Relaxed structures: Cs2TeCl4I2

Films of Cs2TeCl4I2 with (101) faces were cut to different thicknesses. Each has the bulk's composition, and bare surfaces. Indices refer to the conventional cell of the ordered crystal (I4/mmm). The in-plane lattice was held at the bulk's, and all atoms relaxed.

Cs2TeCl4I2 (I4/mmm), relaxed in r2SCAN+D3(BJ)-ATM:
{"group": "I4/mmm", "cell": {"a": 7.971, "c": 10.38}, "sites": [["Cl", "8h", 0.227, 0.227, 0], ["Cs", "4d", 0, 0.5, 0.25], ["I", "4e", 0, 0, 0.283], ["Te", "2a", 0, 0, 0]]}

The (101) surface of Cs2TeCl4I2 (I4/mmm), 6.3 Å film, relaxed in HSE06:
9
Lattice="7.8772 -0.0524 0 -3.6637 6.9735 0 0 0 16.5572" pbc="T T F"
I 1.805 3.644 6.225
Cs 7.416 0.229 6.976
Cl 3.728 0.345 7.003
Cl 5.618 3.451 7.003
Te 3.6 2.552 8.279
Cl 1.581 1.652 9.554
Cl 3.472 4.758 9.554
Cs -0.216 4.875 9.581
I 5.394 1.459 10.332

The (101) surface of Cs2TeCl4I2 (I4/mmm), 6.3 Å film, relaxed in PBEsol:
9
Lattice="7.6033 -0.0001 0 -3.4915 6.7543 0 0 0 16.5572" pbc="T T F"
I 1.674 3.61 6.267
Cs 7.202 0.244 6.981
Cl 3.594 0.304 6.98
Cl 5.492 3.422 6.98
Te 3.491 2.503 8.279
Cl 1.491 1.584 9.577
Cl 3.389 4.703 9.577
Cs -0.22 4.762 9.576
I 5.309 1.397 10.29

The (101) surface of Cs2TeCl4I2 (I4/mmm), 6.3 Å film, relaxed in r2SCAN:
9
Lattice="7.7487 -0.0118 0 -3.5686 6.878 0 0 0 16.5572" pbc="T T F"
I 1.729 3.653 6.238
Cs 7.35 0.231 6.945
Cl 3.659 0.33 6.98
Cl 5.567 3.464 6.98
Te 3.554 2.542 8.279
Cl 1.542 1.619 9.578
Cl 3.45 4.753 9.578
Cs -0.242 4.853 9.612
I 5.38 1.43 10.32

The (101) surface of Cs2TeCl4I2 (I4/mmm), 6.3 Å film, relaxed in r2SCAN+D3(BJ)-ATM:
9
Lattice="7.664 -0.0048 0 -3.5235 6.806 0 0 0 16.5572" pbc="T T F"
I 1.695 3.629 6.241
Cs 7.296 0.219 6.918
Cl 3.614 0.312 6.976
Cl 5.523 3.448 6.976
Te 3.518 2.519 8.279
Cl 1.512 1.591 9.581
Cl 3.421 4.727 9.581
Cs -0.26 4.819 9.64
I 5.341 1.41 10.316

The (101) surface of Cs2TeCl4I2 (I4/mmm), 12.5 Å film, relaxed in HSE06:
18
Lattice="7.8772 -0.0524 0 -3.6637 6.9735 0 0 0 22.8305" pbc="T T F"
I 1.781 3.659 6.113
Cs 7.459 0.202 6.881
Cl 3.699 0.346 6.865
Cl 5.604 3.476 6.865
Te 3.601 2.551 8.113
Cl 1.61 1.672 9.469
Cl 3.467 4.724 9.469
Cs -0.253 4.897 9.694
I 5.436 1.434 10.126
I -2.513 6.273 12.704
Cs 3.176 2.81 13.136
Cl -0.545 2.983 13.361
Cl 1.313 6.035 13.361
Te -0.678 5.156 14.717
Cs 7.004 0.479 15.949
Cl 2.887 0.387 15.965
Cl 5.195 4.178 15.965
I 1.141 4.048 16.718

The (101) surface of Cs2TeCl4I2 (I4/mmm), 12.5 Å film, relaxed in PBEsol:
18
Lattice="7.6033 -0.0001 0 -3.4915 6.7543 0 0 0 22.8305" pbc="T T F"
I 1.649 3.625 6.273
Cl 3.566 0.291 6.95
Cl 5.491 3.453 6.95
Cs 7.261 0.209 6.987
Te 3.505 2.495 8.218
Cl 1.543 1.6 9.609
Cl 3.4 4.649 9.609
Cs -0.235 4.772 9.773
I 5.364 1.363 10.188
I -2.493 6.147 12.643
Cs 3.106 2.738 13.058
Cl -0.529 2.861 13.222
Cl 1.327 5.91 13.222
Te -0.634 5.015 14.612
Cs 6.705 0.547 15.843
Cl 2.797 0.465 15.881
Cl 4.983 4.057 15.881
I 1.222 3.885 16.557

The (101) surface of Cs2TeCl4I2 (I4/mmm), 12.5 Å film, relaxed in r2SCAN:
18
Lattice="7.7487 -0.0118 0 -3.5686 6.878 0 0 0 22.8305" pbc="T T F"
I 1.717 3.66 6.189
Cs 7.421 0.188 6.905
Cl 3.641 0.311 6.894
Cl 5.576 3.489 6.894
Te 3.581 2.526 8.165
Cl 1.606 1.631 9.56
Cl 3.469 4.69 9.56
Cs -0.238 4.85 9.758
I 5.456 1.384 10.149
I -2.542 6.253 12.681
Cs 3.152 2.787 13.072
Cl -0.555 2.946 13.27
Cl 1.308 6.006 13.27
Te -0.667 5.111 14.666
Cl 2.842 0.448 15.936
Cs 6.811 0.559 15.925
Cl 5.087 4.136 15.936
I 1.197 3.977 16.642

The (101) surface of Cs2TeCl4I2 (I4/mmm), 12.5 Å film, relaxed in r2SCAN+D3(BJ)-ATM:
18
Lattice="7.664 -0.0048 0 -3.5235 6.806 0 0 0 22.8305" pbc="T T F"
I 1.694 3.63 6.23
Cs 7.379 0.169 6.916
Cl 3.606 0.282 6.92
Cl 5.545 3.468 6.92
Te 3.561 2.493 8.195
Cl 1.6 1.596 9.6
Cl 3.457 4.647 9.6
Cs -0.234 4.803 9.801
I 5.442 1.348 10.16
I -2.552 6.215 12.671
Cs 3.123 2.76 13.03
Cl -0.568 2.916 13.231
Cl 1.289 5.967 13.231
Te -0.672 5.07 14.636
Cl 2.806 0.475 15.911
Cs 6.698 0.583 15.914
Cl 5.008 4.09 15.911
I 1.195 3.933 16.601

The (101) surface of Cs2TeCl4I2 (I4/mmm), 18.8 Å film, relaxed in HSE06:
27
Lattice="7.8772 -0.0524 0 -3.6637 6.9735 0 0 0 29.1038" pbc="T T F"
I 1.724 3.694 6.045
Cs 7.444 0.211 6.793
Cl 3.644 0.377 6.762
Cl 5.552 3.511 6.762
Te 3.563 2.574 8.021
Cl 1.586 1.69 9.393
Cl 3.441 4.736 9.393
Cs -0.286 4.918 9.608
I 5.416 1.446 10.011
I -2.561 6.302 12.623
Cs 3.19 2.801 13.039
Cl -0.586 2.995 13.206
Cl 1.284 6.067 13.206
Te -0.677 5.156 14.552
Cl 2.895 0.343 15.897
Cl 5.239 4.192 15.897
Cs 6.996 0.484 16.064
I 1.206 4.009 16.481
I 4.77 1.839 19.093
Cs -1.068 5.394 19.496
Cl 0.723 1.648 19.711
Cl 3.081 5.522 19.711
Te 6.623 0.711 21.082
Cl -1.335 2.961 22.341
Cs 2.742 3.074 22.311
Cl 0.97 6.748 22.341
I -3.078 6.617 23.059

The (101) surface of Cs2TeCl4I2 (I4/mmm), 18.8 Å film, relaxed in PBEsol:
27
Lattice="7.6033 -0.0001 0 -3.4915 6.7543 0 0 0 29.1038" pbc="T T F"
I 1.571 3.673 6.263
Cl 3.49 0.336 6.927
Cl 5.416 3.499 6.927
Cs 7.194 0.249 6.97
Te 3.434 2.538 8.2
Cl 1.48 1.638 9.597
Cl 3.337 4.688 9.597
Cs -0.297 4.809 9.752
I 5.304 1.4 10.152
I -2.53 6.169 12.666
Cs 3.115 2.732 13.059
Cl -0.564 2.859 13.177
Cl 1.313 5.942 13.177
Te -0.621 5.007 14.552
Cl 2.814 0.4 15.927
Cl 5.049 4.071 15.927
Cs 6.739 0.526 16.045
I 1.289 3.844 16.438
I 4.549 1.859 18.952
Cs -0.944 5.204 19.352
Cl 0.771 1.621 19.507
Cl 3.026 5.325 19.507
Te 6.42 0.721 20.904
Cs 2.659 3.01 22.134
Cl -1.24 2.922 22.177
Cl 0.946 6.514 22.177
I -2.812 6.34 22.841

The (101) surface of Cs2TeCl4I2 (I4/mmm), 18.8 Å film, relaxed in r2SCAN:
27
Lattice="7.7487 -0.0118 0 -3.5686 6.878 0 0 0 29.1038" pbc="T T F"
I 1.653 3.699 6.138
Cs 7.385 0.21 6.83
Cl 3.581 0.348 6.811
Cl 5.516 3.525 6.811
Te 3.532 2.555 8.093
Cl 1.571 1.649 9.501
Cl 3.436 4.713 9.501
Cs -0.284 4.879 9.69
I 5.425 1.403 10.051
I -2.573 6.272 12.662
Cs 3.183 2.767 13.013
Cl -0.588 2.942 13.165
Cl 1.296 6.038 13.165
Te -0.64 5.095 14.552
Cl 2.876 0.37 15.939
Cl 5.172 4.141 15.939
Cs 6.854 0.533 16.09
I 1.293 3.918 16.442
I 4.612 1.898 19.053
Cs -0.996 5.312 19.414
Cl 0.717 1.663 19.603
Cl 3.032 5.466 19.603
Te 6.505 0.746 21.011
Cl -1.293 2.965 22.293
Cs 2.652 3.091 22.273
Cl 0.953 6.653 22.293
I -2.933 6.491 22.966

The (101) surface of Cs2TeCl4I2 (I4/mmm), 18.8 Å film, relaxed in r2SCAN+D3(BJ)-ATM:
27
Lattice="7.664 -0.0048 0 -3.5235 6.806 0 0 0 29.1038" pbc="T T F"
I 1.642 3.661 6.202
Cs 7.346 0.189 6.871
Cl 3.557 0.312 6.869
Cl 5.496 3.498 6.869
Te 3.52 2.518 8.154
Cl 1.57 1.611 9.57
Cl 3.43 4.667 9.57
Cs -0.268 4.824 9.756
I 5.415 1.364 10.095
I -2.565 6.222 12.677
Cs 3.165 2.734 13.01
Cl -0.585 2.898 13.159
Cl 1.297 5.99 13.159
Te -0.629 5.044 14.552
Cl 2.852 0.383 15.945
Cl 5.109 4.092 15.945
Cs 6.765 0.542 16.094
I 1.307 3.865 16.427
I 4.515 1.912 19.009
Cs -0.989 5.263 19.348
Cl 0.697 1.671 19.534
Cl 2.976 5.415 19.534
Te 6.41 0.759 20.95
Cl -1.291 2.969 22.235
Cs 2.584 3.088 22.232
Cl 0.91 6.585 22.235
I -2.899 6.426 22.902
